Relaxed structures: HfPtS4

A uniaxial stress strained HfPtS4 along [100]. Positive strain is tensile. Indices refer to the conventional cell of the ordered crystal (P2/m). On the hexagonal axes of the simpler crystal in which Hf and Pt aren't told apart, [100] is of the type <0001>. The atoms and the rest of the lattice relaxed, so that the only stress is the imposed one.

HfPtS4 (P2/m), -2% uniaxial strain along [100], relaxed in PBE+D3(BJ) (VASP):
{"group": "P2/m", "cell": {"a": 5.521, "b": 3.597, "c": 5.881, "beta": 92.24}, "sites": [["Hf", "1f", 0, 0.5, 0.5], ["Pt", "1a", 0, 0, 0], ["S", "2m", 0.2683, 0, 0.6803], ["S", "2n", 0.2503, 0.5, 0.1499]]}

HfPtS4 (P2/m), -1% uniaxial strain along [100], relaxed in PBE+D3(BJ) (VASP):
{"group": "P2/m", "cell": {"a": 5.577, "b": 3.593, "c": 5.871, "beta": 92.27}, "sites": [["Hf", "1f", 0, 0.5, 0.5], ["Pt", "1a", 0, 0, 0], ["S", "2m", 0.2663, 0, 0.6804], ["S", "2n", 0.2487, 0.5, 0.1498]]}

HfPtS4 (P2/m), +1% uniaxial strain along [100], relaxed in PBE+D3(BJ) (VASP):
{"group": "P2/m", "cell": {"a": 5.69, "b": 3.586, "c": 5.854, "beta": 92.29}, "sites": [["Hf", "1f", 0, 0.5, 0.5], ["Pt", "1a", 0, 0, 0], ["S", "2m", 0.2622, 0, 0.6804], ["S", "2n", 0.2454, 0.5, 0.1496]]}

HfPtS4 (P2/m), +2% uniaxial strain along [100], relaxed in PBE+D3(BJ) (VASP):
{"group": "P2/m", "cell": {"a": 5.745, "b": 3.583, "c": 5.848, "beta": 92.31}, "sites": [["Hf", "1f", 0, 0.5, 0.5], ["Pt", "1a", 0, 0, 0], ["S", "2m", 0.2601, 0, 0.6805], ["S", "2n", 0.2437, 0.5, 0.1495]]}

HfPtS4 (P2/m), +2% uniaxial strain along [100], other dimensions held, relaxed in PBE+D3(BJ) (VASP):
{"group": "P2/m", "cell": {"a": 5.746, "b": 3.589, "c": 5.862, "beta": 92.33}, "sites": [["Hf", "1f", 0, 0.5, 0.5], ["Pt", "1a", 0, 0, 0], ["S", "2m", 0.2594, 0, 0.6808], ["S", "2n", 0.243, 0.5, 0.1496]]}
